Relaxed structures: RuNiSi4

In RuNiSi4 at 2.5 GPa, every Ru atom was replaced by W or Ir. Each began in the structure of RuNiSi4, and the atoms and the lattice relaxed at 2.5 GPa within its symmetry.

RuNiSi4 (R-3m), at 2.5 GPa, relaxed in PBEsol (GPAW):
{"group": "R-3m", "cell": {"a": 3.843, "c": 19.367}, "sites": [["Ni", "3a", 0, 0, 0], ["Ru", "3b", 0, 0, 0.5], ["Si", "6c", 0, 0, 0.1196], ["Si", "6c", 0, 0, 0.374]]}

WNiSi4 (R-3m), at 2.5 GPa, relaxed in PBEsol (GPAW):
{"group": "R-3m", "cell": {"a": 3.693, "c": 21.567}, "sites": [["Ni", "3a", 0, 0, 0], ["Si", "6c", 0, 0, 0.1053], ["Si", "6c", 0, 0, 0.3759], ["W", "3b", 0, 0, 0.5]]}
